CoVAl (I4mm)

This crystal was derived from MnFeAl (I4mm) by replacing Mn by Co, then replacing Fe by V.

PBEsol: plane-wave DFT (VASP), gave the structure
MACE-MPA-0: machine-learned potential, relaxed for itself
BEEF-vdW: plane-wave DFT (VASP), relaxed for itself

Computing times, on virtual CPUs of a shared Intel Xeon server
Method | k-points | One run
PBEsol (VASP) | 12×12×12 | not given
BEEF-vdW (VASP) | 12×12×12 | not given
revTPSS (VASP) | 12×12×12 | not given
RPA@PBEsol (VASP) | n/a | not given
MACE-MPA-0 | n/a | under 1 s on 1 CPU
PBEsol+DMFT (w2dynamics) | 20×20×20 | 8 min on 8 CPUs
One run is the wall time to compute the 3-atom cell from scratch, at fixed geometry with those k-points, plus any analysis of its bands, orbitals and charges, which differs between methods. The RPA's time for a cell covers about twenty starts of its program, on the primitive cell and several k-meshes, which count as one run. DMFT's k-points and times are for primitive cells, which can have fewer atoms, and one run covers its bands and all the iterations of its loop.

The properties listed below are for a state with no moment on Co. The Fermi velocity is from interpolated bands, which at times puts it 10 to 20% too low. BEEF-vdW is a GGA with nonlocal correlation for dispersion forces, fitted with surface chemistry in mind. The density of states is a broadened average over interpolated bands, and can be 20% or more from the value at the Fermi level itself.

The crystal is tetragonal (I4mm). Its primitive cell in POSCAR format:
CoVAl
1.0
0 -2.7453 0
-2.7453 0 0
1.3727 -1.3727 -4.8277
Al Co V
1 1 1
Direct
0.6652 0.3348 0.6695
0.0079 0.9921 0.9843
0.3543 0.6457 0.2914

Property | Method and value
Formation energy (eV/atom) | PBEsol gives −0.339, MACE-MPA-0 gives −0.346, BEEF-vdW gives −0.320
Volume per atom (Å³) | PBEsol gives 12.13, MACE-MPA-0 gives 12.44, BEEF-vdW gives 12.54
Bulk modulus (GPa) | PBEsol gives 187, MACE-MPA-0 gives 163
Density of states at E_F (states/eV per atom) | PBEsol gives 0.95, BEEF-vdW gives 0.99
Shear modulus (GPa) | PBEsol gives 96, MACE-MPA-0 gives 81
Debye temperature from elasticity (K) | PBEsol gives 567, MACE-MPA-0 gives 523
Highest phonon at Γ (cm⁻¹) | PBEsol gives 372, MACE-MPA-0 gives 325
Mean Fermi velocity (10⁵ m/s) | PBEsol gives 2.0, BEEF-vdW gives 1.9

It has no band gap in PBEsol, and the states at the Fermi level are mainly V d and Co d. Dynamical mean-field theory (PBEsol+DMFT in w2dynamics; U = 7.3 eV and J = 0.88 eV on Co d; U = 4.9 eV and J = 0.64 eV on V d) describes the paramagnet at 600 K. Such results depend on U and J. The paramagnet is a Fermi liquid. It has a mass enhancement of 1.4 and no large unscreened d moment.

At 0 K, PBEsol finds no imaginary vibration at the zone centre. The RPA's numerical error is about 5 meV per atom in a crystal with a clear gap and 15 in one without (40 in a magnetic metal), or at times three times that, so it doesn't resolve smaller differences. Its formation energies count from magnetic elements whose own energies can be 0.1 to 0.2 eV per atom off. In RPA@PBEsol (VASP), at the PBEsol geometry and so with some strain energy, this crystal's formation energy from the elements is −0.254 eV/atom.